Computed properties of Ba2Bi2Te5 (P-3m1)

This crystal was derived from Pb2Bi2Te5 (P-3m1) by replacing Pb by Ba.

Method
rVV10: plane-wave DFT (our DFT code), gave the structure
r2SCAN+rVV10: meta-GGA DFT (our DFT code), relaxed for itself
LDA: plane-wave DFT (VASP), relaxed for itself

Computing times, on virtual CPUs of a shared Intel Xeon (Granite Rapids) server
Method | k-points | One run
rVV10 (our DFT code) | 8×8×2 | 40 s on 1 CPU
LDA (VASP) | 8×8×2 | not given
r2SCAN+rVV10 (our DFT code) | 8×8×2 | 39 s on 2 CPUs
HSE06 (VASP) | 5×5×1 | not given
One run is the wall time to compute the 9-atom cell from scratch, at fixed geometry with those k-points, plus any analysis of its bands, orbitals and charges, which differs between methods.

A machine-learned potential finds that this structure, once disturbed, distorts and gains at least 184 meV per atom. The density of states is a broadened average over interpolated bands, and can be 20% or more from the value at the Fermi level itself. The geometry comes from the rVV10 functional, which tends to make lattice constants too large, by up to about 3%.

Properties
Method | Formation energy (eV/atom) | Volume per atom (Å³) | Density of states at E_F (states/eV per atom) | Highest phonon at Γ (cm⁻¹)
rVV10 | −0.626 | 40.20 | 1.13 | 103
r2SCAN+rVV10 | n/a | 38.91 | 1.08 | 109
LDA | −0.603 | 36.42 | 0.99 | n/a

It has no band gap in rVV10, and the states at the Fermi level are mainly Te p. Local-orbital LDA in the program SIESTA has no result, as its cell changes shape by over a third as it relaxes.

Stability
At 0 K, rVV10 finds it unstable, with imaginary vibration at the zone centre (down to 42i cm⁻¹).

Structure
data_Ba2Bi2Te5
_symmetry_space_group_name_H-M 'P-3m1'
_symmetry_Int_Tables_number 164
_cell_length_a 4.992
_cell_length_b 4.992
_cell_length_c 16.763
_cell_angle_alpha 90
_cell_angle_beta 90
_cell_angle_gamma 120
loop_
_atom_site_label
_atom_site_fract_x
_atom_site_fract_y
_atom_site_fract_z
Te1 0.6667 0.3333 0.4279
Te2 0.3333 0.6667 0.1918
Te3 0 0 0
Ba1 0 0 0.3291
Bi1 0.6667 0.3333 0.102